Relaxed structures: ScInCd2Al2O8

In ScInCd2Al2O8 at 3 GPa, every Cd atom was replaced by Mg, Zn, Ge or Sn. Each began in the structure of ScInCd2Al2O8, and the atoms and the lattice relaxed at 3 GPa within its symmetry.

ScInMg2Al2O8 (Pm), at 3 GPa, relaxed in PBE:
{"group": "Pm", "cell": {"a": 5.676, "b": 3.269, "c": 8.587, "beta": 102.95}, "sites": [["Al", "1a", 0.2129, 0, 0.6377], ["Al", "1b", 0.7137, 0.5, 0.6375], ["In", "1a", 0.997, 0, 0.9904], ["Mg", "1a", 0.7817, 0, 0.3503], ["Mg", "1b", 0.2846, 0.5, 0.3536], ["O", "1a", 0.1357, 0, 0.4129], ["O", "1a", 0.2939, 0, 0.8596], ["O", "1a", 0.6928, 0, 0.1129], ["O", "1a", 0.8795, 0, 0.6349], ["O", "1b", 0.2146, 0.5, 0.1162], ["O", "1b", 0.3783, 0.5, 0.6328], ["O", "1b", 0.6384, 0.5, 0.4144], ["O", "1b", 0.7818, 0.5, 0.8599], ["Sc", "1b", 0.4951, 0.5, 0.9869]]}

ScInZn2Al2O8 (Pm), at 3 GPa, relaxed in PBE:
{"group": "Pm", "cell": {"a": 5.634, "b": 3.247, "c": 8.753, "beta": 102.62}, "sites": [["Al", "1a", 0.2136, 0, 0.6405], ["Al", "1b", 0.7147, 0.5, 0.6402], ["In", "1a", 0.9964, 0, 0.9881], ["O", "1a", 0.1371, 0, 0.4181], ["O", "1a", 0.2942, 0, 0.8607], ["O", "1a", 0.6916, 0, 0.1095], ["O", "1a", 0.882, 0, 0.6425], ["O", "1b", 0.2141, 0.5, 0.1131], ["O", "1b", 0.381, 0.5, 0.6412], ["O", "1b", 0.6402, 0.5, 0.4194], ["O", "1b", 0.7824, 0.5, 0.8607], ["Sc", "1b", 0.494, 0.5, 0.9825], ["Zn", "1a", 0.7776, 0, 0.3397], ["Zn", "1b", 0.2811, 0.5, 0.3436]]}

ScInGe2Al2O8 (Pm), at 3 GPa, relaxed in PBE:
{"group": "Pm", "cell": {"a": 5.571, "b": 3.213, "c": 9.409, "beta": 101.35}, "sites": [["Al", "1a", 0.4561, 0, 0.6573], ["Al", "1b", 0.9553, 0.5, 0.6553], ["Ge", "1a", 0.6789, 0, 0.3248], ["Ge", "1b", 0.1826, 0.5, 0.3345], ["In", "1a", 0.9, 0, 0.9817], ["O", "1a", 0.2847, 0, 0.0901], ["O", "1a", 0.3817, 0, 0.4428], ["O", "1a", 0.5182, 0, 0.8548], ["O", "1a", 0.7848, 0, 0.6429], ["O", "1b", 0.0261, 0.5, 0.8545], ["O", "1b", 0.2844, 0.5, 0.6433], ["O", "1b", 0.76, 0.5, 0.098], ["O", "1b", 0.8874, 0.5, 0.4399], ["Sc", "1b", 0.3998, 0.5, 0.9801]]}

ScInSn2Al2O8 (Pm), at 3 GPa, relaxed in PBE:
{"group": "Pm", "cell": {"a": 5.645, "b": 3.255, "c": 9.674, "beta": 101.3}, "sites": [["Al", "1a", 0.4585, 0, 0.6618], ["Al", "1b", 0.9556, 0.5, 0.6588], ["In", "1a", 0.8985, 0, 0.974], ["O", "1a", 0.2822, 0, 0.0781], ["O", "1a", 0.3882, 0, 0.4572], ["O", "1a", 0.5194, 0, 0.8541], ["O", "1a", 0.7878, 0, 0.651], ["O", "1b", 0.0257, 0.5, 0.8538], ["O", "1b", 0.2863, 0.5, 0.6508], ["O", "1b", 0.7568, 0.5, 0.0865], ["O", "1b", 0.8883, 0.5, 0.4521], ["Sc", "1b", 0.3964, 0.5, 0.9705], ["Sn", "1a", 0.6732, 0, 0.3151], ["Sn", "1b", 0.1829, 0.5, 0.3362]]}
